Relaxed structures: Pb2FeNbO6

In Pb2FeNbO6, the spins of the Fe atoms were started parallel, alternating in sign from one plane of Fe to the next, or absent. The atoms, the lattice and the sizes of the moments relaxed in each state.

Pb2FeNbO6 (Fm-3m), spins ferromagnetic, relaxed in PBEsol (VASP):
{"group": "Fm-3m", "cell": {"a": 7.791}, "sites": [["Fe", "4b", 0, 0, 0.5], ["Nb", "4a", 0, 0, 0], ["O", "24e", 0, 0, 0.2551], ["Pb", "8c", 0.25, 0.25, 0.25]]}

Pb2FeNbO6 (started in Fm-3m), spins alternating (001) planes, relaxed in PBEsol (VASP):
{"group": "I4/mmm", "cell": {"a": 5.503, "c": 7.811}, "sites": [["Fe", "2b", 0, 0, 0.5], ["Nb", "2a", 0, 0, 0], ["O", "4e", 0, 0, 0.2546], ["O", "8h", 0.2447, 0.2447, 0.5], ["Pb", "4d", 0, 0.5, 0.25]]}

Pb2FeNbO6 (started in Fm-3m), spins alternating (111) planes, relaxed in PBEsol (VASP):
{"group": "R-3m", "cell": {"a": 5.631, "c": 27.582}, "sites": [["Fe", "3a", 0, 0, 0], ["Fe", "3b", 0, 0, 0.5], ["Nb", "6c", 0, 0, 0.25], ["O", "18h", 0.0016, 0.5008, 0.3753], ["O", "18h", 0.0016, 0.5008, 0.8753], ["Pb", "6c", 0, 0, 0.1248], ["Pb", "6c", 0, 0, 0.3752]]}

Pb2FeNbO6 (Fm-3m), no spin, relaxed in PBEsol (VASP):
{"group": "Fm-3m", "cell": {"a": 7.788}, "sites": [["Fe", "4b", 0, 0, 0.5], ["Nb", "4a", 0, 0, 0], ["O", "24e", 0, 0, 0.2552], ["Pb", "8c", 0.25, 0.25, 0.25]]}
